Relaxed structures: SnSSe

The amount of P in strained SnSSe was varied, by putting it in place of one Se atom in cells of 27, 18 and 12 atoms. In each cell the atoms and the lattice normal to the strained plane relaxed.

SnSSe (P3m1), under +0.75% of biaxial strain in the (0001) plane, relaxed in PBE+D3(BJ) (VASP):
{"group": "P3m1", "cell": {"a": 3.782, "c": 5.864}, "sites": [["S", "1a", 0, 0, 0.2562], ["Se", "1b", "1/3", "2/3", 0.7354], ["Sn", "1c", "2/3", "1/3", 0.0083]]}

P substituting for Se in SnSSe (P3m1), under +0.75% of biaxial strain in the (0001) plane, 11.1% P, spin-polarized, relaxed in PBE+D3(BJ) (VASP):
{"group": "R3m", "cell": {"a": 11.346, "c": 17.06}, "sites": [["P", "3a", 0, 0, 0.7527], ["S", "9b", 0.2213, 0.4427, 0.2451], ["S", "9b", 0.2219, 0.4437, 0.5789], ["S", "9b", 0.2221, 0.111, 0.2453], ["Se", "3a", 0, 0, 0.09], ["Se", "3a", 0, 0, 0.4234], ["Se", "18c", 0.0022, 0.3337, 0.0909], ["Sn", "9b", 0.1094, 0.2188, 0.6668], ["Sn", "9b", 0.1108, 0.5554, 0.9968], ["Sn", "9b", 0.1111, 0.2222, 0.9965]]}

P substituting for Se in SnSSe (P3m1), under +0.75% of biaxial strain in the (0001) plane, 16.7% P, spin-polarized, relaxed in PBE+D3(BJ) (VASP):
{"group": "P31m", "cell": {"a": 6.551, "c": 11.118}, "sites": [["P", "1a", 0, 0, 0.3662], ["S", "3c", 0, 0.6578, 0.6284], ["S", "3c", 0, 0.6726, 0.1421], ["Se", "1a", 0, 0, 0.8641], ["Se", "2b", "1/3", "2/3", 0.3537], ["Se", "2b", "1/3", "2/3", 0.8671], ["Sn", "3c", 0, 0.3297, 0.4953], ["Sn", "3c", 0, 0.3317, 0.0102]]}

P substituting for Se in SnSSe (P3m1), under +0.75% of biaxial strain in the (0001) plane, 25% P, relaxed in PBE+D3(BJ) (VASP):
12
Lattice="3.7821 -0.1292 -5.4574 -3.7821 -0.1292 -5.4574 3.7821 6.5513 0.1534" pbc="T T T"
P 0 -0.057 -6.911
Se 1.907 3.131 -6.918
Sn 0 2.02 -5.365
Sn 1.911 5.348 -5.362
Sn 5.654 5.348 -5.362
Sn 3.782 2.045 -5.307
S -1.955 0.913 -3.88
S 1.955 0.913 -3.88
S 3.782 4.237 -3.863
S 0 4.256 -3.928
Se 0 0.051 -1.569
Se 1.875 3.26 -1.461
